Computed properties of Fe3RhSi4 (R3)

This crystal was modelled from Fe3CoSi4 (R3) by replacing Co by Rh.

How was it computed?
Structure relaxed by PBEsol in our DFT code. Also run on that structure: MN15-L (VASP). Relaxed separately: the hybrid HSE06 (our DFT code) and the machine-learned potential PET-OMat-S.

Computing times, on virtual CPUs of a shared AMD EPYC server
Method | k-points | One run
PBEsol (our DFT code) | 9×9×9 | 1.9 min on 1 CPU
MN15-L (VASP) | 9×9×9 | not given
r2SCAN (our DFT code) | 9×9×9 | 2.1 min on 1 CPU
HSE06 (our DFT code) | 7×7×7 | 90 s on 8 CPUs
HSE12s (our DFT code) | 7×7×7 | 1.7 min on 8 CPUs
PET-OMat-S | n/a | under 1 s on 1 CPU
PBEsol+DMFT (w2dynamics) | 10×10×10 | not given
One run is the wall time to compute the 8-atom cell from scratch, at fixed geometry with those k-points, plus any analysis of its bands, orbitals and charges, which differs between methods. DMFT's k-points and times are for primitive cells, which can have fewer atoms, and one run covers its bands and all the iterations of its loop.

HSE06 tends to make a metal's bands too wide and its moments too large, so a GGA is often nearer to measurement. MN15-L is a nonseparable meta-GGA of the Minnesota family, fitted mostly to molecules. The density of states is a broadened average over interpolated bands, and can be 20% or more from the value at the Fermi level itself. The spins were started parallel, and another order may lie lower.

Where are the atoms?
The crystal is trigonal (R3). Its primitive cell in POSCAR format:
Fe3RhSi4
1.0
0 -3.6548 2.606
3.1652 1.8274 2.606
-3.1652 1.8274 2.606
Si Fe Rh
4 3 1
Direct
0.2125 0.2125 0.2125
0.5434 0.7339 0.0367
0.0367 0.5434 0.7339
0.7339 0.0367 0.5434
0.0167 0.743 0.24
0.24 0.0167 0.743
0.743 0.24 0.0167
0.5159 0.5159 0.5159

What does the calculation predict?
Property | Method and value
Formation energy (eV/atom) | PBEsol gives −0.661, PET-OMat-S gives −0.547
Spin moment per atom (μB) | PBEsol gives 0.16, HSE06 gives 0.61, MN15-L gives 0.51
Volume per atom (Å³) | PBEsol gives 11.31, PET-OMat-S gives 11.60
Bulk modulus (GPa) | PBEsol gives 224, PET-OMat-S gives 198
Density of states at E_F (states/eV per atom) | PBEsol gives 0.76, HSE06 gives 0.18, MN15-L gives 0.47
Shear modulus (GPa) | PBEsol gives 113, PET-OMat-S gives 112

It has no band gap in PBEsol, and the states at the Fermi level are mainly Fe d. It has none in HSE06 or HSE12s either. The hybrid HSE12s in our DFT code disagrees on the spin moment per atom, giving 0.88 μB. Dynamical mean-field theory (PBEsol+DMFT in w2dynamics; U = 6.6 eV and J = 0.82 eV on Fe d; U = 4.5 eV and J = 0.67 eV on Rh d) describes the paramagnet at 600 K. Such results depend on U and J. The paramagnet is a Fermi liquid. It has a mass enhancement of 1.7 and no large unscreened d moment.

What is known of its stability?
At 0 K, PBEsol finds no imaginary vibration at the zone centre.